Tetragonal Sc3CuO from first principles

The starting structure is a calculated one from the Alexandria database (agm005830342).

Method
We optimised the atoms and lattice with plane-wave r2SCAN in VASP, keeping the symmetry. For comparison we relaxed it with PBEsol (VASP) and the machine-learned potential MACE-MPA-0.

Computing times, on virtual CPUs of a shared AMD EPYC server
Method | k-points | One run
r2SCAN (VASP) | 6×6×8 | not given
PBEsol (VASP) | 6×6×8 | not given
r2SCAN-L (VASP) | 6×6×8 | not given
r2SCAN+D3(BJ) (our DFT code) | 6×6×8 | 34 s on 1 CPU
sX-LDA (VASP) | 3×3×4 | not given
HSE06 (our DFT code) | 6×6×8 | 44 s on 8 CPUs
MACE-MPA-0 | n/a | under 1 s on 1 CPU
One run is the wall time to compute the 10-atom cell from scratch, at fixed geometry with those k-points, plus any analysis of its bands, orbitals and charges, which differs between methods.

A machine-learned potential finds that this structure, once disturbed, distorts and gains at least 43 meV per atom. Optical values are for the mean permittivity over polarisations, from direct transitions, broadened by 0.1 eV or more, and lack excitons, local fields and phonons. They have a k-mesh of their own (10×10×12), which can leave them a few per cent off. Free electrons have Gaussian fillings of 0.2 eV here, and an assumed damping of 0.1 eV. In tests on known metals, the reflectance of orange or red light was typically 5 points off, but up to 30 in coloured ones such as copper and gold. In tests on known crystals, the index and extinction at 193 nm were typically 0.1 off, and at times 0.6.

Properties
Property | r2SCAN | PBEsol | MACE-MPA-0
Formation energy (eV/atom) | −1.420 | −1.366 | −1.391
Volume per atom (Å³) | 16.18 | 15.71 | 16.21
Reflectance at 589 nm (%) | 48.2 | 47.5 | n/a
Refractive index at 589 nm | 2.49 | 2.62 | n/a
Extinction coefficient at 193 nm | 1.70 | 1.78 | n/a
Bulk modulus (GPa) | n/a | n/a | 99

It has no band gap in r2SCAN, and the states at the Fermi level are mainly Sc d. It has none in HSE06 either. LDA in our DFT code disagrees on the bulk modulus, giving 124 GPa.

Stability
At 0 K, PBEsol in our DFT code finds no imaginary vibration at the zone centre, though MACE-MPA-0 finds it unstable, with imaginary vibration in a supercell of 80 atoms (down to 81i cm⁻¹).

Structure
data_Sc3CuO
_symmetry_space_group_name_H-M 'P4/mbm'
_symmetry_Int_Tables_number 127
_cell_length_a 6.05
_cell_length_b 6.05
_cell_length_c 4.42
_cell_angle_alpha 90
_cell_angle_beta 90
_cell_angle_gamma 90
loop_
_atom_site_label
_atom_site_fract_x
_atom_site_fract_y
_atom_site_fract_z
O1 0 0 0.5
Sc1 0 0 0
Sc2 0.3029 0.1971 0.5
Cu1 0 0.5 0